Relaxed structures: CaYLi2Pb2

In CaYLi2Pb2, a fraction x of the Y atoms was replaced by Gd. Every composition used one cell of 12 atoms with 2 of these sites, and the atoms and the lattice relaxed.

CaYLi2Pb2 (C2/m), relaxed in PBEsol:
{"group": "C2/m", "cell": {"a": 8.289, "b": 4.791, "c": 7.344, "beta": 90.02}, "sites": [["Ca", "2a", 0, 0, 0], ["Li", "4i", 0.1671, 0.5, 0.7335], ["Pb", "4i", 0.1666, 0.5, 0.2721], ["Y", "2c", 0, 0, 0.5]]}

CaYLi2Pb2 (C2/m), relaxed in r2SCAN:
{"group": "C2/m", "cell": {"a": 8.324, "b": 4.812, "c": 7.507, "beta": 90.02}, "sites": [["Ca", "2a", 0, 0, 0], ["Li", "4i", 0.1672, 0.5, 0.7298], ["Pb", "4i", 0.1665, 0.5, 0.271], ["Y", "2c", 0, 0, 0.5]]}

CaYLi2Pb2 (C2/m), relaxed in HSE06:
{"group": "C2/m", "cell": {"a": 8.338, "b": 4.82, "c": 7.492, "beta": 90.03}, "sites": [["Ca", "2a", 0, 0, 0], ["Li", "4i", 0.1672, 0.5, 0.7303], ["Pb", "4i", 0.1665, 0.5, 0.2732], ["Y", "2c", 0, 0, 0.5]]}

Ca2GdYLi4Pb4 (C2/m), spin-polarized, relaxed in r2SCAN:
{"group": "C2/m", "cell": {"a": 17.19, "b": 4.823, "c": 8.345, "beta": 119.02}, "sites": [["Ca", "4i", 0.2499, 0.5, 0.7496], ["Gd", "2a", 0, 0, 0], ["Li", "4i", 0.116, 0, 0.4494], ["Li", "4i", 0.1166, 0.5, 0.949], ["Pb", "4i", 0.1147, 0, 0.7807], ["Pb", "4i", 0.1149, 0.5, 0.282], ["Y", "2d", 0, 0.5, 0.5]]}

Ca2GdYLi4Pb4 (C2/m), spin-polarized, relaxed in HSE06:
{"group": "C2/m", "cell": {"a": 17.182, "b": 4.831, "c": 8.36, "beta": 119.08}, "sites": [["Ca", "4i", 0.2498, 0.5, 0.7495], ["Gd", "2a", 0, 0, 0], ["Li", "4i", 0.1164, 0, 0.4498], ["Li", "4i", 0.1172, 0.5, 0.9495], ["Pb", "4i", 0.1137, 0, 0.7794], ["Pb", "4i", 0.114, 0.5, 0.2813], ["Y", "2d", 0, 0.5, 0.5]]}

CaGdLi2Pb2 (C2/m), spin-polarized, relaxed in PBEsol:
{"group": "C2/m", "cell": {"a": 8.339, "b": 4.818, "c": 7.347, "beta": 90.01}, "sites": [["Ca", "2a", 0, 0, 0], ["Gd", "2c", 0, 0, 0.5], ["Li", "4i", 0.1669, 0.5, 0.7375], ["Pb", "4i", 0.1666, 0.5, 0.2721]]}

CaGdLi2Pb2 (C2/m), spin-polarized, relaxed in r2SCAN:
{"group": "C2/m", "cell": {"a": 8.362, "b": 4.832, "c": 7.528, "beta": 90.01}, "sites": [["Ca", "2a", 0, 0, 0], ["Gd", "2c", 0, 0, 0.5], ["Li", "4i", 0.167, 0.5, 0.7361], ["Pb", "4i", 0.1666, 0.5, 0.2697]]}

CaGdLi2Pb2 (C2/m), spin-polarized, relaxed in HSE06:
{"group": "C2/m", "cell": {"a": 8.377, "b": 4.841, "c": 7.526, "beta": 90.02}, "sites": [["Ca", "2a", 0, 0, 0], ["Gd", "2c", 0, 0, 0.5], ["Li", "4i", 0.1671, 0.5, 0.7378], ["Pb", "4i", 0.1665, 0.5, 0.2711]]}
